Relaxed structures: TaW3Se8

A uniaxial stress strained TaW3Se8 along [100]. Positive strain is tensile. Indices refer to the conventional cell of the ordered crystal (Imm2). On the hexagonal axes of the simpler crystal in which Ta and W aren't told apart, [100] is of the type <11-20>. The atoms and the rest of the lattice relaxed, so that the only stress is the imposed one.

TaW3Se8 (Imm2), +0.5% uniaxial strain along [100], relaxed in r2SCAN+D3(BJ) (VASP):
{"group": "Imm2", "cell": {"a": 3.357, "b": 25.895, "c": 5.778}, "sites": [["Se", "4d", 0, 0.0632, 0.67], ["Se", "4d", 0, 0.1864, 0.3327], ["Se", "4d", 0, 0.3136, 0.3327], ["Se", "4d", 0, 0.4343, 0.6651], ["Ta", "2a", 0, 0, 0.3246], ["W", "2b", 0, 0.5, 0.3414], ["W", "4d", 0, 0.25, 0.6665]]}

TaW3Se8 (Imm2), +0.5% uniaxial strain along [100], relaxed in rev-vdW-DF2 (VASP):
{"group": "Imm2", "cell": {"a": 3.358, "b": 25.914, "c": 5.781}, "sites": [["Se", "4d", 0, 0.0642, 0.3301], ["Se", "4d", 0, 0.1856, 0.6671], ["Se", "4d", 0, 0.3144, 0.6671], ["Se", "4d", 0, 0.4336, 0.3352], ["Ta", "2a", 0, 0, 0.6741], ["W", "2b", 0, 0.5, 0.66], ["W", "4d", 0, 0.25, 0.3333]]}

TaW3Se8 (Imm2), +1% uniaxial strain along [100], relaxed in r2SCAN+D3(BJ) (VASP):
{"group": "Imm2", "cell": {"a": 3.374, "b": 25.877, "c": 5.771}, "sites": [["Se", "4d", 0, 0.0632, 0.6706], ["Se", "4d", 0, 0.1864, 0.3321], ["Se", "4d", 0, 0.3136, 0.3321], ["Se", "4d", 0, 0.4344, 0.6657], ["Ta", "2a", 0, 0, 0.3247], ["W", "2b", 0, 0.5, 0.3416], ["W", "4d", 0, 0.25, 0.6663]]}

TaW3Se8 (Imm2), +1% uniaxial strain along [100], relaxed in rev-vdW-DF2 (VASP):
{"group": "Imm2", "cell": {"a": 3.375, "b": 25.885, "c": 5.775}, "sites": [["Se", "4d", 0, 0.0641, 0.6705], ["Se", "4d", 0, 0.1856, 0.3323], ["Se", "4d", 0, 0.3144, 0.3323], ["Se", "4d", 0, 0.4337, 0.6654], ["Ta", "2a", 0, 0, 0.3259], ["W", "2b", 0, 0.5, 0.3403], ["W", "4d", 0, 0.25, 0.6665]]}

TaW3Se8 (Imm2), +1.5% uniaxial strain along [100], relaxed in r2SCAN+D3(BJ) (VASP):
{"group": "Imm2", "cell": {"a": 3.391, "b": 25.859, "c": 5.764}, "sites": [["Se", "4d", 0, 0.0631, 0.3288], ["Se", "4d", 0, 0.1865, 0.6684], ["Se", "4d", 0, 0.3136, 0.6684], ["Se", "4d", 0, 0.4344, 0.3337], ["Ta", "2a", 0, 0, 0.6752], ["W", "2b", 0, 0.5, 0.6582], ["W", "4d", 0, 0.25, 0.3339]]}

TaW3Se8 (Imm2), +1.5% uniaxial strain along [100], relaxed in rev-vdW-DF2 (VASP):
{"group": "Imm2", "cell": {"a": 3.392, "b": 25.87, "c": 5.768}, "sites": [["Se", "4d", 0, 0.0641, 0.6713], ["Se", "4d", 0, 0.1857, 0.3314], ["Se", "4d", 0, 0.3144, 0.3315], ["Se", "4d", 0, 0.4337, 0.6662], ["Ta", "2a", 0, 0, 0.3262], ["W", "2b", 0, 0.5, 0.3407], ["W", "4d", 0, 0.25, 0.6661]]}

TaW3Se8 (Imm2), +1.5% uniaxial strain along [100], other dimensions held, relaxed in r2SCAN+D3(BJ) (VASP):
{"group": "Imm2", "cell": {"a": 3.391, "b": 25.902, "c": 5.784}, "sites": [["Se", "4d", 0, 0.0629, 0.671], ["Se", "4d", 0, 0.1866, 0.3317], ["Se", "4d", 0, 0.3134, 0.3317], ["Se", "4d", 0, 0.4346, 0.6661], ["Ta", "2a", 0, 0, 0.3249], ["W", "2b", 0, 0.5, 0.342], ["W", "4d", 0, 0.25, 0.666]]}

TaW3Se8 (Imm2), +1.5% uniaxial strain along [100], other dimensions held, relaxed in rev-vdW-DF2 (VASP):
{"group": "Imm2", "cell": {"a": 3.392, "b": 25.926, "c": 5.787}, "sites": [["Se", "4d", 0, 0.0639, 0.329], ["Se", "4d", 0, 0.1858, 0.6682], ["Se", "4d", 0, 0.3142, 0.6682], ["Se", "4d", 0, 0.4339, 0.3341], ["Ta", "2a", 0, 0, 0.6741], ["W", "2b", 0, 0.5, 0.6592], ["W", "4d", 0, 0.25, 0.3338]]}
